Relaxed structures: HfZr4Se10

One point defect at a time was put into HfZr4Se10: Se vacancy (site 1 of 5); Se vacancy (site 3 of 5); Se interstitial. The perfect cell has 30 atoms. Its lattice was held, and the atoms relaxed.

HfZr4Se10 (C2/m), relaxed in BEEF-vdW (VASP):
{"group": "C2/m", "cell": {"a": 14.859, "b": 3.811, "c": 14.774, "beta": 90.47}, "sites": [["Hf", "2a", 0, 0, 0], ["Se", "4i", 0.0289, 0, 0.8205], ["Se", "4i", 0.0711, 0.5, 0.3805], ["Se", "4i", 0.1273, 0.5, 0.0179], ["Se", "4i", 0.1713, 0, 0.581], ["Se", "4i", 0.2286, 0, 0.2186], ["Zr", "4i", 0.0999, 0.5, 0.1995], ["Zr", "4i", 0.2, 0, 0.3998]]}

HfZr4Se10 (C2/m), relaxed in r2SCAN+D3(BJ)-ATM (our DFT code):
{"group": "C2/m", "cell": {"a": 14.052, "b": 3.789, "c": 14.514, "beta": 92.48}, "sites": [["Hf", "2a", 0, 0, 0], ["Se", "4i", 0.0345, 0, 0.1822], ["Se", "4i", 0.0656, 0.5, 0.6167], ["Se", "4i", 0.1327, 0.5, 0.9846], ["Se", "4i", 0.166, 0, 0.4162], ["Se", "4i", 0.2338, 0, 0.784], ["Zr", "4i", 0.0997, 0.5, 0.8005], ["Zr", "4i", 0.1998, 0, 0.6001]]}

HfZr4Se10 (started in C2/m), relaxed in HSE06+D3(BJ) (our DFT code):
{"group": "P-1", "cell": {"a": 3.725, "b": 7.012, "c": 14.177, "alpha": 93.45, "beta": 90.0, "gamma": 105.41}, "sites": [["Hf", "1a", 0, 0, 0], ["Se", "2i", 0.0398, 0.0795, 0.1855], ["Se", "2i", 0.1607, 0.3214, 0.4135], ["Se", "2i", 0.239, 0.4781, 0.7865], ["Se", "2i", 0.3615, 0.7232, 0.0131], ["Se", "2i", 0.4396, 0.8793, 0.3863], ["Zr", "2i", 0.1999, 0.3997, 0.6], ["Zr", "2i", 0.3998, 0.8006, 0.1999]]}

A neutral Se vacancy (site 1 of 5) in HfZr4Se10 (C2/m), 30-atom cell, spin-polarized, relaxed in r2SCAN+D3(BJ) (our DFT code):
29
Lattice="-6.9919 1.8895 0.0791 0 7.5579 0 0.5139 -3.7789 -14.4638" pbc="T T T"
Se -1.171 1.884 -14.261
Se -6.181 1.794 -11.833
Se -6.182 5.757 -11.833
Zr -1.025 1.882 -11.522
Se -2.885 -0.037 -11.339
Se -2.892 3.802 -11.328
Zr -1.031 -1.897 -11.198
Se -0.649 1.887 -8.901
Se -0.632 -1.894 -8.738
Zr -2.616 0.037 -8.582
Zr -2.611 3.733 -8.579
Se -4.51 1.885 -8.432
Se -4.48 5.665 -8.415
Se -2.132 0.001 -5.993
Se -2.124 3.781 -5.977
Zr -4.042 1.899 -5.752
Zr -4.039 5.66 -5.774
Se -5.962 3.778 -5.49
Se -5.988 7.557 -5.526
Se -3.575 1.889 -3.103
Se -3.582 5.682 -3.102
Zr -5.464 7.562 -3.001
Zr -5.472 3.788 -2.897
Se -0.397 0.024 -2.55
Se -0.393 3.763 -2.547
Se -4.819 7.572 -0.191
Se -5.079 3.782 -0.149
Hf -6.67 5.85 0.013
Hf -6.685 9.278 0.009

A neutral Se vacancy (site 1 of 5) in HfZr4Se10 (C2/m), 30-atom cell, spin-polarized, relaxed in rVV10 (our DFT code):
29
Lattice="-7.0061 1.9101 0.1027 0 7.6403 0 0.5626 -3.8201 -14.5767" pbc="T T T"
Se -1.155 1.902 -14.377
Se -6.138 1.817 -11.885
Se -6.143 5.821 -11.889
Zr -1.002 1.904 -11.601
Se -2.89 -0.034 -11.431
Se -2.896 3.844 -11.418
Zr -1.008 -1.914 -11.285
Se -0.6 1.909 -8.954
Se -0.584 -1.915 -8.797
Zr -2.602 0.041 -8.635
Zr -2.596 3.773 -8.635
Se -4.522 1.908 -8.494
Se -4.49 5.728 -8.476
Se -2.084 -0.001 -6.02
Se -2.076 3.82 -6.004
Zr -4.023 1.921 -5.781
Zr -4.02 5.719 -5.807
Se -6.007 7.641 -5.561
Se -5.979 3.818 -5.528
Se -3.54 1.906 -3.1
Se -3.547 5.741 -3.098
Zr -5.459 7.639 -3.016
Zr -5.467 3.828 -2.909
Se -0.41 0.025 -2.587
Se -0.406 3.801 -2.582
Se -4.799 7.654 -0.164
Se -5.056 3.822 -0.122
Hf -6.682 5.911 0.038
Hf -6.697 9.383 0.029

A neutral Se vacancy (site 1 of 5) in HfZr4Se10 (C2/m), 30-atom cell, spin-polarized, relaxed in BEEF-vdW (VASP):
29
Lattice="-7.4286 1.9053 -0.1235 0 7.6213 0 0.1235 -3.8107 -14.774" pbc="T T T"
Se -1.542 1.904 -14.556
Se -6.982 1.811 -12.309
Se -6.985 5.805 -12.311
Zr -1.412 1.898 -11.778
Se -3.286 -0.042 -11.636
Se -3.291 3.841 -11.628
Zr -1.411 -1.911 -11.442
Se -1.037 1.905 -9.144
Se -1.016 -1.909 -8.966
Zr -3.041 0.042 -8.841
Zr -3.037 3.761 -8.843
Se -4.959 1.901 -8.722
Se -4.925 5.714 -8.701
Se -2.55 0.001 -6.237
Se -2.541 3.811 -6.22
Zr -4.484 1.917 -6.018
Zr -4.479 5.705 -6.045
Se -6.466 7.621 -5.786
Se -6.431 3.809 -5.742
Se -3.99 1.9 -3.344
Se -3.996 5.731 -3.342
Zr -5.896 7.622 -3.257
Zr -5.894 3.82 -3.141
Se -0.399 0.024 -2.548
Se -0.397 3.792 -2.548
Se -5.47 3.814 -0.354
Se -5.188 7.629 -0.391
Hf -7.066 5.908 -0.178
Hf -7.069 9.345 -0.183

A neutral Se vacancy (site 1 of 5) in HfZr4Se10 (C2/m), 30-atom cell, spin-polarized, relaxed in r2SCAN+D3(BJ)-ATM (our DFT code):
29
Lattice="-7.0258 1.8943 0.0665 0 7.5771 0 0.49 -3.7885 -14.5057" pbc="T T T"
Se -1.191 1.89 -14.299
Se -6.241 1.797 -11.884
Se -6.24 5.77 -11.883
Zr -1.05 1.886 -11.557
Se -2.907 -0.039 -11.372
Se -2.914 3.811 -11.363
Zr -1.054 -1.903 -11.229
Se -0.678 1.892 -8.933
Se -0.66 -1.899 -8.767
Zr -2.644 0.037 -8.613
Zr -2.64 3.741 -8.609
Se -4.537 1.888 -8.463
Se -4.506 5.678 -8.444
Se -2.166 0.002 -6.021
Se -2.158 3.79 -6.003
Zr -4.074 1.905 -5.778
Zr -4.07 5.674 -5.801
Se -6.019 7.575 -5.55
Se -5.993 3.787 -5.511
Se -3.61 1.896 -3.124
Se -3.617 5.697 -3.126
Zr -5.496 7.583 -3.022
Zr -5.505 3.799 -2.916
Se -0.391 0.023 -2.55
Se -0.389 3.775 -2.549
Se -5.116 3.792 -0.164
Se -4.851 7.591 -0.205
Hf -6.702 5.867 0.003
Hf -6.714 9.301 0.001

A neutral Se vacancy (site 1 of 5) in HfZr4Se10 (C2/m), 30-atom cell, spin-polarized, relaxed in HSE06+D3(BJ) (our DFT code):
29
Lattice="-6.7587 1.8627 0.1317 0 7.4509 0 0.6091 -3.7255 -14.1641" pbc="T T T"
Se -1.1 1.847 -13.982
Se -5.831 1.773 -11.493
Se -5.836 5.673 -11.499
Zr -0.91 1.857 -11.272
Se -2.771 -0.03 -11.106
Se -2.782 3.741 -11.093
Zr -0.933 -1.868 -10.98
Se -0.51 1.863 -8.675
Se -0.499 -1.868 -8.539
Zr -2.465 0.036 -8.38
Zr -2.463 3.683 -8.375
Se -4.357 1.857 -8.244
Se -4.326 5.586 -8.23
Se -1.948 -0.001 -5.821
Se -1.94 3.729 -5.802
Zr -3.85 1.872 -5.591
Zr -3.851 5.581 -5.613
Se -5.762 3.722 -5.362
Se -5.787 7.451 -5.393
Se -3.354 1.863 -2.968
Se -3.366 5.601 -2.976
Zr -5.245 7.454 -2.887
Zr -5.255 3.731 -2.791
Se -0.42 0.025 -2.552
Se -0.414 3.709 -2.543
Se -4.838 3.724 -0.08
Se -4.614 7.474 -0.126
Hf -6.463 5.753 0.058
Hf -6.491 9.162 0.051

A neutral Se vacancy (site 3 of 5) in HfZr4Se10 (C2/m), 30-atom cell, spin-polarized, relaxed in r2SCAN+D3(BJ) (our DFT code):
29
Lattice="-6.9919 1.8895 0.0791 0 7.5579 0 0.5139 -3.7789 -14.4638" pbc="T T T"
Hf -6.456 1.894 -14.358
Se -1.287 -1.954 -14.151
Se -1.299 1.959 -14.163
Se -6.147 1.917 -11.729
Zr -1.226 -1.643 -11.481
Zr -1.273 1.637 -11.498
Se -2.836 3.784 -11.318
Se -3.206 -0.029 -11.249
Se -0.591 1.885 -8.959
Se -0.582 -1.895 -8.949
Zr -2.476 3.769 -8.656
Zr -2.507 -0.002 -8.507
Se -4.387 1.884 -8.366
Se -4.403 5.66 -8.367
Se -2.014 -0.003 -5.95
Se -2.038 3.782 -5.992
Zr -3.942 1.904 -5.71
Zr -3.934 5.65 -5.748
Se -5.857 3.778 -5.489
Se -5.845 7.559 -5.468
Se -3.529 1.892 -3.064
Se -3.493 5.669 -3.041
Zr -5.393 3.833 -2.879
Zr -5.383 7.511 -2.879
Se -0.374 0.003 -2.809
Se -0.334 3.78 -2.625
Hf -0.014 0.003 -0.359
Se -5.141 3.728 -0.144
Se -5.147 7.621 -0.134

A neutral Se vacancy (site 3 of 5) in HfZr4Se10 (C2/m), 30-atom cell, spin-polarized, relaxed in rVV10 (our DFT code) (doubtful):
29
Lattice="-7.0061 1.9101 0.1027 0 7.6403 0 0.5626 -3.8201 -14.5767" pbc="T T T"
Se -1.25 -1.999 -14.255
Se -1.254 2.004 -14.257
Se -6.215 1.919 -11.759
Zr -1.249 -1.758 -11.551
Zr -1.268 1.742 -11.559
Se -3.164 -0.019 -11.366
Se -2.951 3.818 -11.399
Se -0.523 -1.937 -9.027
Se -0.528 1.93 -9.029
Zr -2.479 3.812 -8.658
Zr -2.49 0 -8.55
Se -4.413 1.897 -8.434
Se -4.423 5.734 -8.434
Se -1.95 0 -5.984
Se -1.975 3.823 -6.009
Zr -3.913 5.719 -5.783
Zr -3.917 1.922 -5.749
Se -5.868 3.82 -5.529
Se -5.862 7.641 -5.513
Se -3.477 1.914 -3.058
Se -3.438 5.731 -3.036
Zr -5.36 3.873 -2.909
Zr -5.351 7.596 -2.909
Se -0.364 0.005 -2.841
Se -0.338 3.822 -2.663
Hf -6.971 1.914 -0.262
Se -5.106 3.791 -0.107
Se -5.112 7.681 -0.097
Hf -6.985 5.737 0.097

A neutral Se vacancy (site 3 of 5) in HfZr4Se10 (C2/m), 30-atom cell, spin-polarized, relaxed in BEEF-vdW (VASP):
29
Lattice="-7.4286 1.9053 -0.1235 0 7.6213 0 0.1235 -3.8107 -14.774" pbc="T T T"
Hf 0.123 0.004 -14.759
Se -1.715 -1.975 -14.47
Se -1.728 1.972 -14.481
Se -7.011 1.917 -12.226
Zr -1.688 -1.662 -11.771
Zr -1.709 1.656 -11.785
Se -3.665 -0.014 -11.554
Se -3.295 3.813 -11.601
Se -0.972 -1.915 -9.243
Se -0.973 1.91 -9.245
Zr -2.89 3.801 -8.912
Zr -2.908 0.004 -8.752
Se -4.812 1.894 -8.618
Se -4.828 5.715 -8.618
Se -2.372 -0.001 -6.192
Se -2.405 3.816 -6.233
Zr -4.322 5.694 -5.985
Zr -4.334 1.924 -5.936
Se -6.275 3.81 -5.734
Se -6.264 7.623 -5.716
Se -3.921 1.907 -3.274
Se -3.88 5.718 -3.244
Zr -5.805 3.875 -3.104
Zr -5.795 7.569 -3.116
Se -0.389 0.003 -2.865
Se -0.34 3.81 -2.661
Hf -0.033 -0.001 -0.399
Se -5.579 3.753 -0.339
Se -5.585 7.685 -0.331

A neutral Se vacancy (site 3 of 5) in HfZr4Se10 (C2/m), 30-atom cell, spin-polarized, relaxed in r2SCAN+D3(BJ)-ATM (our DFT code):
29
Lattice="-7.0258 1.8943 0.0665 0 7.5771 0 0.49 -3.7885 -14.5057" pbc="T T T"
Hf -6.515 1.899 -14.412
Se -1.312 -1.959 -14.193
Se -1.324 1.962 -14.205
Se -6.208 1.919 -11.782
Zr -1.257 -1.648 -11.521
Zr -1.296 1.64 -11.537
Se -2.861 3.792 -11.351
Se -3.232 -0.026 -11.281
Se -0.612 -1.898 -8.986
Se -0.62 1.889 -8.996
Zr -2.504 3.779 -8.687
Zr -2.536 0 -8.532
Se -4.413 1.889 -8.391
Se -4.427 5.676 -8.391
Se -2.043 -0.003 -5.977
Se -2.066 3.792 -6.019
Zr -3.962 5.663 -5.768
Zr -3.97 1.911 -5.731
Se -5.886 3.787 -5.508
Se -5.873 7.578 -5.49
Se -3.562 1.897 -3.084
Se -3.526 5.683 -3.06
Zr -5.425 3.843 -2.895
Zr -5.416 7.53 -2.899
Se -0.374 0.004 -2.814
Se -0.331 3.79 -2.628
Hf -0.019 0.002 -0.363
Se -5.177 3.736 -0.159
Se -5.184 7.642 -0.151

A neutral Se interstitial in HfZr4Se10 (C2/m), 30-atom cell, relaxed in r2SCAN+D3(BJ) (our DFT code):
31
Lattice="-6.9919 1.8895 0.0791 0 7.5579 0 0.5139 -3.7789 -14.4638" pbc="T T T"
Hf 0.513 0.008 -14.46
Se -1.378 -1.865 -14.321
Se -1.347 1.87 -14.305
Se -6.105 1.826 -11.77
Se -6.195 5.696 -11.842
Zr -1.082 -1.905 -11.667
Zr -1.001 1.829 -11.597
Se -2.947 0.022 -11.463
Se -2.859 3.663 -11.444
Se -4.303 5.169 -9.473
Se -0.773 -1.813 -8.994
Se -0.633 1.662 -8.999
Zr -2.903 -0.212 -8.738
Zr -2.3 3.574 -8.67
Se -4.388 1.987 -8.282
Se -5.167 6.306 -7.623
Se -2.02 0.003 -6.101
Se -1.975 3.84 -6.034
Zr -3.848 1.934 -5.618
Se -5.725 3.806 -5.374
Zr -3.775 5.704 -5.447
Se -5.786 7.685 -5.265
Se -3.464 1.937 -2.984
Se -3.484 5.707 -2.868
Se -0.318 0.025 -2.668
Zr -5.431 3.793 -2.724
Zr -5.351 7.595 -2.686
Se -0.283 3.818 -2.647
Se -5.112 3.773 -0.105
Hf -0.033 0.002 -0.044
Se -5.115 7.586 -0.048

A neutral Se interstitial in HfZr4Se10 (C2/m), 30-atom cell, relaxed in rVV10 (our DFT code):
31
Lattice="-7.0061 1.9101 0.1027 0 7.6403 0 0.5626 -3.8201 -14.5767" pbc="T T T"
Hf 0.556 0.01 -14.572
Se -1.366 -1.88 -14.44
Se -1.332 1.89 -14.425
Se -6.152 5.761 -11.911
Zr -1.05 -1.929 -11.759
Se -6.052 1.844 -11.83
Zr -0.969 1.844 -11.674
Se -2.943 0.023 -11.551
Se -2.85 3.694 -11.546
Se -4.286 5.212 -9.539
Se -0.721 -1.829 -9.055
Se -0.557 1.678 -9.052
Zr -2.878 -0.22 -8.788
Zr -2.254 3.6 -8.716
Se -4.383 2.009 -8.344
Se -5.17 6.377 -7.653
Se -1.972 0.008 -6.119
Se -1.924 3.877 -6.052
Zr -3.84 1.958 -5.638
Zr -3.743 5.763 -5.463
Se -5.74 3.85 -5.417
Se -5.819 7.785 -5.294
Se -3.441 1.963 -2.982
Se -3.459 5.774 -2.86
Se -0.346 0.032 -2.71
Zr -5.451 3.834 -2.731
Se -0.306 3.863 -2.688
Zr -5.355 7.674 -2.696
Hf -0.038 -0.001 -0.055
Se -5.095 3.815 -0.089
Se -5.101 7.671 -0.025

A neutral Se interstitial in HfZr4Se10 (C2/m), 30-atom cell, relaxed in BEEF-vdW (VASP):
31
Lattice="-7.4286 1.9053 -0.1235 0 7.6213 0 0.1235 -3.8107 -14.774" pbc="T T T"
Hf -7.267 1.909 -14.869
Hf -7.284 5.709 -14.891
Se -1.741 -1.894 -14.629
Se -1.71 1.887 -14.626
Se -6.97 5.733 -12.27
Se -6.901 1.833 -12.232
Zr -1.458 -1.925 -11.941
Zr -1.382 1.841 -11.871
Se -3.349 0.015 -11.799
Se -3.271 3.689 -11.786
Se -4.815 5.244 -9.849
Se -1.069 1.694 -9.255
Se -1.199 -1.849 -9.236
Zr -3.377 -0.221 -9.04
Zr -2.784 3.605 -8.991
Se -4.879 2.011 -8.569
Se -5.702 6.382 -7.956
Se -2.483 -0.005 -6.388
Se -2.448 3.893 -6.327
Zr -4.297 1.962 -5.873
Zr -4.278 5.769 -5.717
Se -6.203 3.83 -5.591
Se -6.255 7.747 -5.478
Se -3.827 1.957 -3.219
Se -3.845 5.757 -3.126
Zr -5.822 3.816 -2.907
Zr -5.722 7.657 -2.875
Se -0.279 0.021 -2.648
Se -0.247 3.85 -2.642
Se -5.471 3.805 -0.273
Se -5.477 7.64 -0.214

A neutral Se interstitial in HfZr4Se10 (C2/m), 30-atom cell, relaxed in r2SCAN+D3(BJ)-ATM (our DFT code):
31
Lattice="-7.0258 1.8943 0.0665 0 7.5771 0 0.49 -3.7885 -14.5057" pbc="T T T"
Se -1.398 -1.871 -14.36
Hf -6.533 1.901 -14.436
Se -1.368 1.875 -14.347
Se -6.253 5.709 -11.888
Se -6.167 1.831 -11.821
Zr -1.107 -1.908 -11.702
Zr -1.028 1.834 -11.636
Se -2.972 0.02 -11.499
Se -2.885 3.674 -11.479
Se -4.341 5.186 -9.506
Se -0.805 -1.82 -9.025
Se -0.668 1.668 -9.034
Zr -2.937 -0.213 -8.771
Zr -2.334 3.583 -8.708
Se -4.419 1.992 -8.31
Se -5.204 6.325 -7.656
Se -2.055 0.002 -6.13
Se -2.013 3.854 -6.068
Zr -3.877 1.938 -5.645
Zr -3.811 5.719 -5.472
Se -5.754 3.815 -5.391
Se -5.814 7.704 -5.284
Se -3.492 1.943 -3.005
Se -3.511 5.722 -2.892
Se -0.309 0.024 -2.667
Zr -5.457 3.799 -2.739
Zr -5.378 7.614 -2.7
Se -0.275 3.827 -2.648
Se -5.143 3.783 -0.116
Se -5.146 7.604 -0.06
Hf -0.03 0.002 -0.038

A neutral Se interstitial in HfZr4Se10 (C2/m), 30-atom cell, relaxed in HSE06+D3(BJ) (our DFT code):
31
Lattice="-6.7587 1.8627 0.1317 0 7.4509 0 0.6091 -3.7255 -14.1641" pbc="T T T"
Se -1.299 -1.83 -14.038
Se -1.266 1.843 -14.012
Se -5.855 5.63 -11.534
Zr -0.975 -1.877 -11.421
Se -5.756 1.796 -11.442
Zr -0.874 1.804 -11.341
Se -2.822 0.032 -11.217
Se -2.732 3.599 -11.198
Se -4.096 5.078 -9.231
Se -0.621 -1.763 -8.786
Se -0.462 1.618 -8.77
Zr -2.727 -0.202 -8.522
Zr -2.112 3.515 -8.448
Se -4.212 1.969 -8.101
Se -4.963 6.215 -7.416
Se -1.827 0.009 -5.918
Se -1.775 3.774 -5.841
Zr -3.667 1.898 -5.471
Se -5.536 3.756 -5.263
Zr -3.577 5.611 -5.292
Se -5.612 7.588 -5.143
Se -3.284 1.911 -2.867
Se -0.364 0.03 -2.662
Se -3.304 5.626 -2.738
Zr -5.242 3.736 -2.642
Se -0.326 3.765 -2.632
Zr -5.17 7.481 -2.601
Hf -0.049 0.003 -0.063
Se -4.888 3.719 -0.051
Hf -0.007 3.734 0.001
Se -4.892 7.483 0.012
